Relaxed structures: Sr2Ni2GeSi

In Sr2Ni2GeSi, a fraction x of the Ni atoms was replaced by Cu. Every composition used one cell of 12 atoms with 4 of these sites, and the atoms and the lattice relaxed.

Sr2Ni2GeSi (P4mm), relaxed in r2SCAN (VASP):
{"group": "P4mm", "cell": {"a": 4.054, "c": 8.769}, "sites": [["Ge", "1a", 0, 0, 0.5589], ["Ni", "2c", 0, 0.5, 0.6955], ["Si", "1b", 0.5, 0.5, 0.8142], ["Sr", "1a", 0, 0, 0.9872], ["Sr", "1b", 0.5, 0.5, 0.3946]]}

Sr2Ni2GeSi (P4mm), relaxed in PBEsol (Quantum ESPRESSO):
{"group": "P4mm", "cell": {"a": 4.014, "c": 8.428}, "sites": [["Ge", "1a", 0, 0, 0.5488], ["Ni", "2c", 0, 0.5, 0.6957], ["Si", "1b", 0.5, 0.5, 0.8243], ["Sr", "1a", 0, 0, 0.9939], ["Sr", "1b", 0.5, 0.5, 0.3874]]}

Sr2Ni2GeSi (P4mm), relaxed in optPBE-vdW (VASP):
{"group": "P4mm", "cell": {"a": 4.103, "c": 8.472}, "sites": [["Ge", "1b", 0.5, 0.5, 0.5483], ["Ni", "2c", 0, 0.5, 0.6961], ["Si", "1a", 0, 0, 0.8241], ["Sr", "1a", 0, 0, 0.3861], ["Sr", "1b", 0.5, 0.5, 0.9951]]}

Sr4CuNi3Ge2Si2 (Fmm2), relaxed in PBEsol (Quantum ESPRESSO):
{"group": "Fmm2", "cell": {"a": 8.132, "b": 8.151, "c": 16.37}, "sites": [["Cu", "4a", 0, 0, 0.902], ["Ge", "8d", 0.2446, 0, 0.4778], ["Ni", "4a", 0, 0, 0.4024], ["Ni", "8b", 0.25, 0.25, 0.4022], ["Si", "8c", 0, 0.2441, 0.3357], ["Sr", "8c", 0, 0.2471, 0.0568], ["Sr", "8d", 0.2475, 0, 0.7523]]}

Sr4CuNi3Ge2Si2 (Fmm2), relaxed in optPBE-vdW (VASP) (doubtful: it relaxed to a cell whose proportions differ from the given one's by over 8%):
{"group": "Fmm2", "cell": {"a": 8.314, "b": 8.335, "c": 16.33}, "sites": [["Cu", "4a", 0, 0, 0.9017], ["Ge", "8d", 0.2438, 0, 0.4798], ["Ni", "4a", 0, 0, 0.4022], ["Ni", "8b", 0.25, 0.25, 0.402], ["Si", "8c", 0, 0.2432, 0.3341], ["Sr", "8c", 0, 0.2467, 0.0581], ["Sr", "8d", 0.2472, 0, 0.7511]]}

Sr2CuNiGeSi (Pmm2), relaxed in r2SCAN (VASP) (doubtful):
{"group": "Pmm2", "cell": {"a": 4.083, "b": 4.099, "c": 8.645}, "sites": [["Cu", "1a", 0, 0, 0.6953], ["Ge", "1c", 0.5, 0, 0.548], ["Ni", "1d", 0.5, 0.5, 0.6955], ["Si", "1b", 0, 0.5, 0.8252], ["Sr", "1b", 0, 0.5, 0.3933], ["Sr", "1c", 0.5, 0, 0.9885]]}

Sr2CuNiGeSi (Pmm2), relaxed in PBEsol (Quantum ESPRESSO) (doubtful: it relaxed to a cell whose proportions differ from the given one's by over 8%):
{"group": "Pmm2", "cell": {"a": 4.094, "b": 4.11, "c": 7.899}, "sites": [["Cu", "1c", 0.5, 0, 0.6955], ["Ge", "1a", 0, 0, 0.5327], ["Ni", "1b", 0, 0.5, 0.6958], ["Si", "1d", 0.5, 0.5, 0.8401], ["Sr", "1a", 0, 0, 0.0008], ["Sr", "1d", 0.5, 0.5, 0.381]]}

Sr4Cu3NiGe2Si2 (Fmm2), relaxed in PBEsol (Quantum ESPRESSO):
{"group": "Fmm2", "cell": {"a": 8.488, "b": 8.502, "c": 14.073}, "sites": [["Cu", "4a", 0, 0, 0.4018], ["Cu", "8b", 0.25, 0.25, 0.402], ["Ge", "8c", 0, 0.2445, 0.9935], ["Ni", "4a", 0, 0, 0.902], ["Si", "8d", 0.2439, 0, 0.8208], ["Sr", "8c", 0, 0.2474, 0.2436], ["Sr", "8d", 0.2474, 0, 0.5653]]}

Sr4Cu3NiGe2Si2 (Fmm2), relaxed in optPBE-vdW (VASP):
{"group": "Fmm2", "cell": {"a": 8.706, "b": 8.72, "c": 14.125}, "sites": [["Cu", "4a", 0, 0, 0.4017], ["Cu", "8b", 0.25, 0.25, 0.4018], ["Ge", "8c", 0, 0.2432, 0.9964], ["Ni", "4a", 0, 0, 0.9015], ["Si", "8d", 0.2427, 0, 0.8183], ["Sr", "8c", 0, 0.2468, 0.2436], ["Sr", "8d", 0.2467, 0, 0.5655]]}

Sr2Cu2GeSi (P4mm), relaxed in PBEsol (Quantum ESPRESSO):
{"group": "P4mm", "cell": {"a": 4.279, "c": 6.992}, "sites": [["Cu", "2c", 0, 0.5, 0.6962], ["Ge", "1a", 0, 0, 0.5082], ["Si", "1b", 0.5, 0.5, 0.863], ["Sr", "1a", 0, 0, 0.0125], ["Sr", "1b", 0.5, 0.5, 0.3698]]}

Sr2Cu2GeSi (P4mm), relaxed in optPBE-vdW (VASP):
{"group": "P4mm", "cell": {"a": 4.386, "c": 7.046}, "sites": [["Cu", "2c", 0, 0.5, 0.6968], ["Ge", "1a", 0, 0, 0.5018], ["Si", "1b", 0.5, 0.5, 0.8684], ["Sr", "1a", 0, 0, 0.0118], ["Sr", "1b", 0.5, 0.5, 0.3702]]}
